Relaxed structures: WMoS2Te2

One point defect at a time was put into WMoS2Te2: S vacancy; Te vacancy; S-on-W antisite. The perfect cell has 24 atoms. Its lattice was held, and the atoms relaxed.

A neutral S-on-W antisite in WMoS2Te2 (P-6m2), 24-atom cell, relaxed in PBE+D3(BJ) (VASP):
{"group": "Amm2", "cell": {"a": 12.982, "b": 6.614, "c": 11.456}, "sites": [["Mo", "2b", 0.5, 0, 0.3299], ["Mo", "2b", 0.5, 0, 0.8296], ["Mo", "4e", 0.5, 0.2493, 0.0804], ["S", "2a", 0, 0, 0.0696], ["S", "4c", 0.116, 0, 0.3315], ["S", "4c", 0.1175, 0, 0.8258], ["S", "8f", 0.1185, 0.238, 0.5817], ["Te", "4c", 0.3533, 0, 0.9965], ["Te", "4c", 0.3538, 0, 0.497], ["Te", "8f", 0.353, 0.2498, 0.2468], ["W", "2a", 0, 0, 0.499], ["W", "4d", 0, 0.2401, 0.7477]]}
